Hexagonal La2N from first principles

La2N was modelled from Sc2N (P63mc) by replacing Sc by La.

r2SCAN: meta-GGA DFT (VASP), gave the structure
PBEsol: plane-wave DFT (VASP), relaxed for itself
PET-OMat-S: machine-learned potential, relaxed for itself

Computing times, on virtual CPUs of a shared AMD EPYC server
Method | k-points | One run
r2SCAN (VASP) | 12×12×3 | 6.1 min on 1 CPU
PBEsol (VASP) | 12×12×3 | 3.3 min on 1 CPU
OFR2 (VASP) | 12×12×3 | 6.6 min on 1 CPU
PET-OMat-S | n/a | under 1 s on 1 CPU
One run is the wall time to compute the 6-atom cell from scratch, at fixed geometry with those k-points, plus any analysis of its bands, orbitals and charges, which differs between methods.

The density of states is a broadened average over interpolated bands, and can be 20% or more from the value at the Fermi level itself.

The crystal is hexagonal (P63mc). Its primitive cell in POSCAR format:
La2N
1.0
3.691 0 0
-1.8455 3.1965 0
0 0 13.4513
N La
2 4
Direct
0.3333 0.6667 0.6124
0.6667 0.3333 0.1124
0 0 0.0092
0 0 0.5092
0.3333 0.6667 0.2175
0.6667 0.3333 0.7175

Formation energy (eV/atom): r2SCAN gives −1.041, PBEsol gives −0.974, PET-OMat-S gives −0.908
Volume per atom (Å³): r2SCAN gives 26.45, PBEsol gives 25.16, PET-OMat-S gives 26.48
Density of states at E_F (states/eV per atom): r2SCAN gives 0.93, PBEsol gives 0.90

It has no band gap in r2SCAN, and the states at the Fermi level are mainly La d.

At 0 K, PET-OMat-S finds it unstable, with imaginary vibration at the zone centre (down to 51i cm⁻¹).